Crystal record: SrCa2MgAu4 (R-3m)

The starting structure is a calculated one from the Alexandria database (agm004804061).

How was it computed?
The geometry is from r2SCAN (our DFT code, 500 eV cutoff) under symmetry constraints. Single-point runs followed with the hybrid HSE06 (our DFT code). Values from PBEsol (our DFT code) follow a separate relaxation.

Computing times, on virtual CPUs of a shared AMD EPYC server
Method | k-points | One run
r2SCAN (our DFT code) | 9×9×9 | 95 s on 1 CPU
r2SCAN (VASP) | 9×9×9 | not given
PBEsol (our DFT code) | 9×9×9 | 60 s on 1 CPU
rMS-RPBEl (VASP) | 9×9×9 | not given
r2SCAN+D3(BJ)-ATM (our DFT code) | 9×9×9 | 60 s on 1 CPU
HSE06 (our DFT code) | 9×9×9 | 50 s on 16 CPUs
One run is the wall time to compute the 8-atom cell from scratch, at fixed geometry with those k-points, plus any analysis of its bands, orbitals and charges, which differs between methods.

HSE06 tends to make a metal's bands too wide and its moments too large, so a GGA is often nearer to measurement. The density of states is a broadened average over interpolated bands, and can be 20% or more from the value at the Fermi level itself.

Where are the atoms?
The crystal is trigonal (R-3m). Its primitive cell in JSON:
{"lattice_angstrom": [[-2.5147, 4.3556, 0.0], [2.5147, 4.3556, 0.0], [2.5147, -1.4519, -8.6257]], "species": ["Mg", "Ca", "Ca", "Sr", "Au", "Au", "Au", "Au"], "fractional": [[0.0, 0.5, 0.5], [0.5177, 0.2412, 0.2765], [0.4823, 0.7588, 0.7235], [0.0, 0.0, 0.0], [0.7461, 0.1269, 0.6192], [0.2539, 0.8731, 0.3808], [0.2144, 0.3928, 0.8215], [0.7856, 0.6072, 0.1785]]}

What does the calculation predict?
Property | Method and value
Formation energy (eV/atom) | r2SCAN gives −0.722, PBEsol gives −0.660
Volume per atom (Å³) | r2SCAN gives 23.62, PBEsol gives 22.72
Bulk modulus (GPa) | PBEsol gives 42
Density of states at E_F (states/eV per atom) | r2SCAN gives 0.56, HSE06 gives 0.46, PBEsol gives 0.60
Shear modulus (GPa) | PBEsol gives 11
Debye temperature from elasticity (K) | PBEsol gives 130

It has no band gap in r2SCAN. It has none in HSE06 either.

What is known of its stability?
At 0 K, PBEsol finds no imaginary vibration at the zone centre.